Relaxed structures: Hg5S2Te3

In Hg5S2Te3, one S atom in 10 was replaced by As or I. All runs used one cell of 50 atoms, in which the atoms and the lattice relaxed.

Hg5S2Te3 (started in I-4m2), relaxed in PBEsol (doubtful: it relaxed to a cell whose proportions differ from the given one's by over 8%):
{"group": "F222", "cell": {"a": 6.262, "b": 6.263, "c": 31.246}, "sites": [["Hg", "4b", 0, 0, 0.5], ["Hg", "8g", 0, 0, 0.1091], ["Hg", "8g", 0, 0, 0.3043], ["S", "8h", 0.25, 0.25, 0.6524], ["Te", "4c", 0.25, 0.25, 0.25], ["Te", "8h", 0.25, 0.25, 0.0545]]}

As substituting for S in Hg5S2Te3 (I-4m2), 1 in 10, relaxed in r2SCAN:
50
Lattice="-8.9307 4.4633 0 -4.466 -8.9279 0 -2.2323 6.6956 15.8308" pbc="T T T"
Hg -6.72 -6.729 0.034
Hg -6.677 2.265 0.034
Hg -6.698 -2.232 0.074
Te -6.716 -4.488 1.748
Te -11.156 -4.428 1.733
Te -11.164 -0.001 1.693
Te -6.681 0.024 1.748
Te -2.24 -0.037 1.733
Hg -4.452 -4.475 3.435
Hg -8.945 0.01 3.435
Hg -8.946 -4.529 3.496
Hg -4.45 0.064 3.496
Hg -8.931 4.463 3.456
S -13.404 -2.23 4.808
S -8.944 -2.235 4.777
S -4.452 -2.229 4.777
S -8.924 2.228 4.808
S -4.465 2.232 4.89
Hg -6.698 -2.232 6.105
Hg -11.166 -2.207 6.165
Hg -11.162 2.206 6.165
Hg -6.745 2.234 6.283
Hg -2.186 2.229 6.283
Te -6.705 -4.413 7.886
Te -6.691 -0.052 7.886
Te -11.164 -0.001 7.912
Te -11.183 4.414 7.899
Te -6.679 4.513 7.899
Hg -13.418 -0.088 9.614
Hg -8.91 0.087 9.614
Hg -8.931 4.463 9.587
Hg -4.479 0.027 9.69
Hg -4.452 4.437 9.69
S -8.904 -2.184 10.976
S -13.423 2.183 10.976
As -4.465 2.232 11.025
S -8.981 2.26 11.04
S -8.88 6.667 11.04
Hg -6.695 2.245 12.317
Hg -11.166 6.681 12.317
Hg -6.698 -2.232 12.392
Hg -11.249 2.246 12.375
Hg -6.612 6.681 12.375
Te -11.164 -0.001 14.111
Te -6.744 0.01 14.122
Te -11.122 4.462 14.135
Te -6.739 4.464 14.135
Te -11.117 8.916 14.122
Hg -13.403 4.466 15.772
Hg -4.458 4.46 15.772

As substituting for S in Hg5S2Te3 (I-4m2), 1 in 10, relaxed in PBEsol (doubtful: it relaxed to a cell whose proportions differ from the given one's by over 8%):
50
Lattice="-8.8358 4.4151 0 -4.4193 -8.8329 0 -2.2083 6.624 15.7199" pbc="T T T"
Hg -6.647 -6.654 0.032
Hg -6.608 2.237 0.032
Hg -6.628 -2.209 0.064
Te -11.042 -4.382 1.718
Te -6.639 -4.438 1.731
Te -11.045 -0.001 1.684
Te -6.616 0.02 1.731
Te -2.213 -0.036 1.718
Hg -4.405 -4.423 3.419
Hg -8.85 0.006 3.419
Hg -8.836 4.415 3.436
Hg -8.848 -4.456 3.459
Hg -4.407 0.038 3.459
S -13.268 -2.207 4.776
S -8.851 -2.21 4.755
S -4.404 -2.208 4.755
S -8.823 2.204 4.776
S -4.418 2.208 4.829
Hg -11.056 -2.19 6.126
Hg -6.628 -2.209 6.083
Hg -11.035 2.187 6.126
Hg -6.65 2.21 6.212
Hg -2.186 2.205 6.212
Te -6.636 -4.376 7.834
Te -6.62 -0.042 7.834
Te -11.065 4.374 7.844
Te -6.607 4.456 7.844
Te -11.045 -0.001 7.858
Hg -8.836 4.415 9.524
Hg -13.273 -0.07 9.552
Hg -4.43 0.007 9.614
Hg -8.818 0.067 9.552
Hg -4.406 4.408 9.614
S -8.812 -2.162 10.91
S -13.279 2.16 10.91
As -4.418 2.208 10.942
S -8.884 2.233 10.956
S -8.788 6.597 10.956
Hg -6.633 2.22 12.239
Hg -11.039 6.61 12.239
Hg -6.628 -2.209 12.312
Hg -11.112 2.219 12.289
Hg -6.56 6.611 12.289
Te -11.045 -0.001 14.015
Te -6.671 0.013 14.025
Te -11.008 4.416 14.035
Te -6.664 4.414 14.035
Te -11.001 8.817 14.025
Hg -13.261 4.419 15.669
Hg -4.411 4.411 15.669

I substituting for S in Hg5S2Te3 (I-4m2), 1 in 10, relaxed in r2SCAN:
50
Lattice="-9.015 4.5311 0 -4.5071 -9.0615 0 -2.2539 6.7963 15.7751" pbc="T T T"
Hg -6.762 -6.83 0.065
Hg -6.761 -2.265 0.07
Hg -2.246 -2.332 0.056
Hg -11.276 -2.198 0.056
Hg -6.76 2.3 0.065
Te -11.289 -4.492 1.725
Te -6.733 -4.542 1.729
Te -6.789 0.012 1.729
Te -2.233 -0.038 1.725
Te -11.269 0 1.791
Hg -9.014 -4.44 3.387
Hg -4.508 -0.09 3.387
Hg -4.525 -4.53 3.506
Hg -8.997 0 3.506
Hg -9.015 4.531 3.482
S -4.508 2.266 4.672
S -13.565 -2.268 4.814
S -9.029 -2.265 4.821
S -4.493 -2.266 4.821
S -8.972 2.269 4.814
Hg -11.317 -2.285 6.147
Hg -11.22 2.286 6.147
Hg -6.646 2.266 6.084
Hg -2.369 2.265 6.084
Hg -6.761 -2.265 6.154
Te -6.724 -4.548 7.822
Te -11.269 0 7.821
Te -6.798 0.017 7.822
Te -6.801 4.511 7.828
Te -11.229 4.551 7.828
Hg -4.506 -0.495 9.306
Hg -4.509 5.026 9.306
Hg -13.496 -0.07 9.544
Hg -9.042 0.07 9.544
Hg -9.015 4.531 9.601
S -9.147 2.286 10.937
S -8.883 6.776 10.937
S -8.991 -2.135 10.98
S -13.546 2.136 10.98
I -4.508 2.266 10.963
Hg -6.761 -2.265 12.344
Hg -11.341 2.241 12.393
Hg -6.689 6.821 12.393
Hg -7.255 2.269 12.625
Hg -10.775 6.794 12.625
Te -11.269 0 14.104
Te -6.77 -0.037 14.095
Te -11.268 4.492 14.103
Te -6.762 4.57 14.103
Te -11.26 9.1 14.095

I substituting for S in Hg5S2Te3 (I-4m2), 1 in 10, relaxed in PBEsol (doubtful: it relaxed to a cell whose proportions differ from the given one's by over 8%):
50
Lattice="-8.9011 4.4935 0 -4.4501 -8.9862 0 -2.2255 6.7399 15.6281" pbc="T T T"
Hg -6.675 -6.765 0.065
Hg -2.221 -2.299 0.06
Hg -11.13 -2.194 0.06
Hg -6.676 -2.246 0.069
Hg -6.676 2.272 0.065
Te -11.142 -4.463 1.704
Te -6.657 -4.503 1.707
Te -6.695 0.01 1.707
Te -2.21 -0.03 1.704
Te -11.126 0 1.757
Hg -8.902 -4.441 3.384
Hg -4.449 -0.052 3.384
Hg -8.901 4.494 3.448
Hg -4.467 -4.492 3.465
Hg -8.885 -0.001 3.465
S -4.451 2.247 4.663
S -13.383 -2.248 4.757
S -8.912 -2.249 4.76
S -4.439 -2.244 4.76
S -8.87 2.249 4.757
Hg -6.599 2.247 6.046
Hg -2.302 2.247 6.046
Hg -11.156 -2.258 6.085
Hg -6.676 -2.246 6.088
Hg -11.096 2.259 6.085
Te -6.634 -4.504 7.745
Te -11.126 0 7.744
Te -6.717 0.011 7.745
Te -11.085 4.505 7.749
Te -6.717 4.482 7.749
Hg -4.451 -0.442 9.253
Hg -4.45 4.936 9.253
Hg -13.324 -0.056 9.467
Hg -8.928 0.057 9.467
Hg -8.901 4.494 9.514
S -9.023 2.264 10.828
S -8.78 6.723 10.828
S -8.88 -2.126 10.879
S -13.372 2.127 10.879
I -4.451 2.247 10.852
Hg -6.676 -2.246 12.238
Hg -11.186 2.221 12.276
Hg -6.617 6.766 12.276
Hg -7.127 2.252 12.488
Hg -10.675 6.735 12.488
Te -11.126 0 13.969
Te -6.682 -0.037 13.961
Te -11.126 4.452 13.968
Te -6.676 4.535 13.968
Te -11.12 9.024 13.961
